Relaxed structures: InAl3P2SbAs

Biaxial strain was applied to InAl3P2SbAs in the (100) plane. Positive strain is tensile. Indices refer to the conventional cell of the ordered crystal (Cm). The atoms and the rest of the lattice relaxed, so that the only stress is the imposed one.

InAl3P2SbAs (Cm), relaxed in HSE06 (VASP):
{"group": "Cm", "cell": {"a": 13.526, "b": 4.098, "c": 7.118, "beta": 99.98}, "sites": [["Al", "2a", 0.2531, 0, 0.7306], ["Al", "2a", 0.2612, 0.5, 0.2757], ["Al", "2a", 0.498, 0, 0.499], ["As", "2a", 0.1844, 0.5, 0.5627], ["In", "2a", 0.4873, 0.5, 0.9958], ["P", "2a", 0.4302, 0, 0.7883], ["P", "2a", 0.4392, 0.5, 0.3328], ["Sb", "2a", 0.1965, 0, 0.0648]]}

InAl3P2SbAs (Cm), -2% biaxial strain in the (100) plane, relaxed in HSE06 (VASP):
{"group": "Cm", "cell": {"a": 13.659, "b": 4.016, "c": 6.975, "beta": 99.7}, "sites": [["Al", "2a", 0.0011, 0.5, 0.5009], ["Al", "2a", 0.2374, 0, 0.7229], ["Al", "2a", 0.246, 0.5, 0.2696], ["As", "2a", 0.3169, 0, 0.4375], ["In", "2a", 0.0112, 0, 0.0037], ["P", "2a", 0.0615, 0, 0.6672], ["P", "2a", 0.071, 0.5, 0.2127], ["Sb", "2a", 0.3048, 0.5, 0.9355]]}

InAl3P2SbAs (Cm), -2% biaxial strain in the (100) plane, relaxed in PBEsol (GPAW):
{"group": "Cm", "cell": {"a": 13.656, "b": 4.015, "c": 6.956, "beta": 99.76}, "sites": [["Al", "2a", 0.001, 0.5, 0.5014], ["Al", "2a", 0.2376, 0, 0.7232], ["Al", "2a", 0.2458, 0.5, 0.2691], ["As", "2a", 0.3172, 0, 0.437], ["In", "2a", 0.011, 0, 0.0038], ["P", "2a", 0.0615, 0, 0.668], ["P", "2a", 0.0706, 0.5, 0.2119], ["Sb", "2a", 0.3053, 0.5, 0.9357]]}

InAl3P2SbAs (Cm), -2% biaxial strain in the (100) plane, relaxed in r2SCAN (VASP):
{"group": "Cm", "cell": {"a": 13.663, "b": 4.021, "c": 6.982, "beta": 99.72}, "sites": [["Al", "2a", 0.0009, 0.5, 0.5009], ["Al", "2a", 0.2373, 0, 0.7224], ["Al", "2a", 0.2461, 0.5, 0.27], ["As", "2a", 0.3169, 0, 0.4375], ["In", "2a", 0.0113, 0, 0.0038], ["P", "2a", 0.0615, 0, 0.6667], ["P", "2a", 0.0712, 0.5, 0.2133], ["Sb", "2a", 0.3047, 0.5, 0.9355]]}

InAl3P2SbAs (Cm), -1% biaxial strain in the (100) plane, relaxed in HSE06 (VASP):
{"group": "Cm", "cell": {"a": 13.591, "b": 4.057, "c": 7.046, "beta": 99.84}, "sites": [["Al", "2a", 0.0016, 0.5, 0.501], ["Al", "2a", 0.2381, 0, 0.7236], ["Al", "2a", 0.2465, 0.5, 0.2695], ["As", "2a", 0.3162, 0, 0.4374], ["In", "2a", 0.012, 0, 0.0039], ["P", "2a", 0.0611, 0, 0.6672], ["P", "2a", 0.0704, 0.5, 0.2121], ["Sb", "2a", 0.3041, 0.5, 0.9353]]}

InAl3P2SbAs (Cm), -1% biaxial strain in the (100) plane, relaxed in PBEsol (GPAW):
{"group": "Cm", "cell": {"a": 13.582, "b": 4.056, "c": 7.027, "beta": 99.9}, "sites": [["Al", "2a", 0.0016, 0.5, 0.5015], ["Al", "2a", 0.2383, 0, 0.7239], ["Al", "2a", 0.2463, 0.5, 0.269], ["As", "2a", 0.3164, 0, 0.4369], ["In", "2a", 0.0118, 0, 0.004], ["P", "2a", 0.061, 0, 0.6679], ["P", "2a", 0.07, 0.5, 0.2113], ["Sb", "2a", 0.3046, 0.5, 0.9355]]}

InAl3P2SbAs (Cm), -1% biaxial strain in the (100) plane, relaxed in r2SCAN (VASP):
{"group": "Cm", "cell": {"a": 13.597, "b": 4.062, "c": 7.053, "beta": 99.86}, "sites": [["Al", "2a", 0.0014, 0.5, 0.5009], ["Al", "2a", 0.238, 0, 0.7232], ["Al", "2a", 0.2466, 0.5, 0.2698], ["As", "2a", 0.3162, 0, 0.4373], ["In", "2a", 0.012, 0, 0.004], ["P", "2a", 0.0611, 0, 0.6666], ["P", "2a", 0.0706, 0.5, 0.2128], ["Sb", "2a", 0.304, 0.5, 0.9353]]}

InAl3P2SbAs (Cm), +1% biaxial strain in the (100) plane, relaxed in HSE06 (VASP):
{"group": "Cm", "cell": {"a": 13.464, "b": 4.139, "c": 7.189, "beta": 100.12}, "sites": [["Al", "2a", 0.2527, 0, 0.7307], ["Al", "2a", 0.2606, 0.5, 0.2751], ["Al", "2a", 0.4975, 0, 0.4991], ["As", "2a", 0.1851, 0.5, 0.5628], ["In", "2a", 0.4867, 0.5, 0.9956], ["P", "2a", 0.4307, 0, 0.7888], ["P", "2a", 0.4396, 0.5, 0.3328], ["Sb", "2a", 0.1972, 0, 0.0651]]}

InAl3P2SbAs (Cm), +1% biaxial strain in the (100) plane, relaxed in PBEsol (GPAW):
{"group": "Cm", "cell": {"a": 13.443, "b": 4.138, "c": 7.169, "beta": 100.19}, "sites": [["Al", "2a", 0.2526, 0, 0.7311], ["Al", "2a", 0.2603, 0.5, 0.2747], ["Al", "2a", 0.4974, 0, 0.4985], ["As", "2a", 0.185, 0.5, 0.5633], ["In", "2a", 0.4869, 0.5, 0.9956], ["P", "2a", 0.4312, 0, 0.7897], ["P", "2a", 0.4398, 0.5, 0.3321], ["Sb", "2a", 0.1969, 0, 0.065]]}

InAl3P2SbAs (Cm), +1% biaxial strain in the (100) plane, relaxed in r2SCAN (VASP):
{"group": "Cm", "cell": {"a": 13.472, "b": 4.144, "c": 7.195, "beta": 100.14}, "sites": [["Al", "2a", 0.2525, 0, 0.7303], ["Al", "2a", 0.2606, 0.5, 0.2756], ["Al", "2a", 0.4976, 0, 0.4991], ["As", "2a", 0.185, 0.5, 0.5628], ["In", "2a", 0.4868, 0.5, 0.9955], ["P", "2a", 0.4304, 0, 0.788], ["P", "2a", 0.4396, 0.5, 0.3335], ["Sb", "2a", 0.1974, 0, 0.0651]]}

InAl3P2SbAs (Cm), +2% biaxial strain in the (100) plane, relaxed in HSE06 (VASP):
{"group": "Cm", "cell": {"a": 13.404, "b": 4.18, "c": 7.26, "beta": 100.26}, "sites": [["Al", "2a", 0.2522, 0, 0.7308], ["Al", "2a", 0.26, 0.5, 0.2746], ["Al", "2a", 0.4971, 0, 0.4991], ["As", "2a", 0.1856, 0.5, 0.5628], ["In", "2a", 0.4862, 0.5, 0.9953], ["P", "2a", 0.4312, 0, 0.7891], ["P", "2a", 0.4399, 0.5, 0.3329], ["Sb", "2a", 0.1978, 0, 0.0654]]}

InAl3P2SbAs (Cm), +2% biaxial strain in the (100) plane, relaxed in PBEsol (GPAW):
{"group": "Cm", "cell": {"a": 13.377, "b": 4.179, "c": 7.24, "beta": 100.34}, "sites": [["Al", "2a", 0.2521, 0, 0.7312], ["Al", "2a", 0.2596, 0.5, 0.2741], ["Al", "2a", 0.4969, 0, 0.4985], ["As", "2a", 0.1856, 0.5, 0.5633], ["In", "2a", 0.4863, 0.5, 0.9953], ["P", "2a", 0.4317, 0, 0.7902], ["P", "2a", 0.4402, 0.5, 0.3322], ["Sb", "2a", 0.1976, 0, 0.0652]]}

InAl3P2SbAs (Cm), +2% biaxial strain in the (100) plane, relaxed in r2SCAN (VASP):
{"group": "Cm", "cell": {"a": 13.414, "b": 4.185, "c": 7.267, "beta": 100.28}, "sites": [["Al", "2a", 0.2521, 0, 0.7304], ["Al", "2a", 0.26, 0.5, 0.2751], ["Al", "2a", 0.4972, 0, 0.4991], ["As", "2a", 0.1856, 0.5, 0.5629], ["In", "2a", 0.4862, 0.5, 0.9952], ["P", "2a", 0.4309, 0, 0.7883], ["P", "2a", 0.4399, 0.5, 0.3336], ["Sb", "2a", 0.198, 0, 0.0654]]}

InAl3P2SbAs (Cm), +2% biaxial strain in the (100) plane, other dimensions held, relaxed in HSE06 (VASP):
{"group": "Cm", "cell": {"a": 13.534, "b": 4.18, "c": 7.26, "beta": 100.18}, "sites": [["Al", "2a", 0.2526, 0, 0.731], ["Al", "2a", 0.2604, 0.5, 0.2747], ["Al", "2a", 0.4973, 0, 0.4993], ["As", "2a", 0.1853, 0.5, 0.5626], ["In", "2a", 0.4868, 0.5, 0.9953], ["P", "2a", 0.4307, 0, 0.789], ["P", "2a", 0.4394, 0.5, 0.3327], ["Sb", "2a", 0.1974, 0, 0.0653]]}

InAl3P2SbAs (Cm), +2% biaxial strain in the (100) plane, other dimensions held, relaxed in PBEsol (GPAW):
{"group": "Cm", "cell": {"a": 13.519, "b": 4.179, "c": 7.24, "beta": 100.24}, "sites": [["Al", "2a", 0.2526, 0, 0.7314], ["Al", "2a", 0.2601, 0.5, 0.2743], ["Al", "2a", 0.4972, 0, 0.4988], ["As", "2a", 0.1853, 0.5, 0.563], ["In", "2a", 0.4869, 0.5, 0.9954], ["P", "2a", 0.4312, 0, 0.79], ["P", "2a", 0.4397, 0.5, 0.332], ["Sb", "2a", 0.1971, 0, 0.0652]]}

InAl3P2SbAs (Cm), +2% biaxial strain in the (100) plane, other dimensions held, relaxed in r2SCAN (VASP):
{"group": "Cm", "cell": {"a": 13.541, "b": 4.185, "c": 7.267, "beta": 100.2}, "sites": [["Al", "2a", 0.2525, 0, 0.7306], ["Al", "2a", 0.2604, 0.5, 0.2752], ["Al", "2a", 0.4974, 0, 0.4993], ["As", "2a", 0.1853, 0.5, 0.5627], ["In", "2a", 0.4868, 0.5, 0.9953], ["P", "2a", 0.4305, 0, 0.7882], ["P", "2a", 0.4394, 0.5, 0.3334], ["Sb", "2a", 0.1976, 0, 0.0654]]}
